Relaxed structures: MgSiN2

One point defect at a time was put into MgSiN2: N vacancy (site 1 of 2); Si vacancy; Mg interstitial. The perfect cell has 32 atoms. Its lattice was held, and the atoms relaxed.

A neutral N vacancy (site 1 of 2) in MgSiN2 (Pna21), 32-atom cell, spin-polarized, relaxed in PBEsol:
31
Lattice="4.9938 5.2761 0 4.9938 -5.2761 0 4.9938 0 -6.4716" pbc="T T T"
N 8.242 -0.234 -5.872
N 13.258 -0.372 -5.798
Mg 7.579 -2.194 -5.737
Si 9.974 -0.37 -5.672
Si 5.011 -0.398 -5.642
Mg 7.503 3.021 -5.647
N 10.384 -2.083 -5.495
N 10.482 3.188 -5.468
N 5.46 0.572 -4.241
N 10.415 0.562 -4.249
Mg 12.521 0.479 -4.079
Si 9.988 -3.018 -4.048
Mg 7.565 0.445 -4.002
Si 9.996 2.26 -4.048
N 8.253 -2.878 -3.868
N 8.268 2.388 -3.802
N 5.753 -2.392 -2.612
N 5.781 2.893 -2.618
Si 7.49 -2.275 -2.421
Mg 5.053 -0.434 -2.437
Mg 10.055 -0.449 -2.443
Si 7.525 3.113 -2.378
N 2.92 -0.439 -2.298
N 7.95 -0.59 -2.224
N 2.946 2.085 -0.993
Mg 4.96 -3.107 -0.835
Si 7.544 0.322 -0.761
Si 2.481 0.406 -0.827
Mg 5.045 2.195 -0.8
N 0.744 0.259 -0.612
N 5.781 0.258 -0.612

A neutral Mg interstitial in MgSiN2 (Pna21), 32-atom cell, relaxed in PBEsol:
33
Lattice="4.9938 5.2761 0 4.9938 -5.2761 0 4.9938 0 -6.4716" pbc="T T T"
N 8.166 -0.371 -5.908
Si 9.899 -0.467 -5.814
N 13.19 -0.342 -5.809
Mg 7.595 2.997 -5.685
N 10.468 -2.121 -5.565
Mg 7.638 -2.266 -5.547
Si 4.939 -0.392 -5.53
N 10.51 3.231 -5.326
N 10.277 0.459 -4.4
Si 10.189 -2.987 -4.084
N 5.485 0.504 -4.106
Mg 12.3 0.456 -4.148
Si 9.983 2.141 -4.059
Mg 7.647 0.402 -4.027
N 8.264 2.321 -3.862
N 8.445 -3.04 -3.812
N 6.042 -2.944 -2.669
N 5.848 2.848 -2.611
Mg 5.607 -1.022 -2.512
Si 7.663 -2.438 -2.39
Mg 10.239 -0.461 -2.437
N 2.486 -0.349 -2.297
Mg 4.237 0.828 -2.311
Si 7.857 3.16 -2.345
N 7.875 -0.694 -2.223
Mg 4.878 -3.088 -0.873
N 3.141 1.97 -0.941
N 7.774 1.992 -0.869
N 5.681 0.194 -0.758
Si 7.458 0.291 -0.789
Si 2.314 0.374 -0.734
Mg 5.501 2.314 -0.671
N 5.612 -4.977 -0.474
